Relaxed structures: InScPBr

In InScPBr, every Sc atom was replaced by Al or Fe. Each began in the structure of InScPBr, and the atoms and the lattice relaxed within its symmetry.

InFePBr (P4mm), held on the lattice of InScPBr, spin-polarized, relaxed in rev-vdW-DF2 (VASP):
{"group": "P4mm", "cell": {"a": 3.628, "c": 8.402}, "sites": [["Br", "1b", 0.5, 0.5, 0.6777], ["Fe", "1a", 0, 0, 0.1669], ["In", "1a", 0, 0, 0.482], ["P", "1b", 0.5, 0.5, 0.1734]]}
